Relaxed structures from a DFT study of 3C-SiC (F-43m) with As on 3.7% of the Si sites (1.8×10²¹ cm⁻³); periodic array of neutral dopants, at the undoped r2SCAN lattice

They can include metastable forms, forms that only their symmetry keeps from distorting, and reference structures, such as a clean host or a free molecule. Many lattices were held, and may come from another functional.

A doped cell (Si26C27As), relaxed in r2SCAN on the undoped crystal's lattice:
{"group": "F-43m", "cell": {"a": 13.07}, "sites": [["As", "4a", 0, 0, 0], ["C", "4c", 0.25, 0.25, 0.25], ["C", "16e", 0.0833, 0.0833, 0.5833], ["C", "16e", 0.0852, 0.0852, 0.9148], ["C", "24g", 0.0836, 0.25, 0.75], ["C", "48h", 0.0833, 0.0833, 0.2501], ["Si", "16e", 0.1665, 0.1665, 0.6665], ["Si", "16e", 0.1668, 0.1668, 0.3332], ["Si", "24f", 0, 0, 0.3336], ["Si", "48h", 0.001, 0.168, 0.168]]}
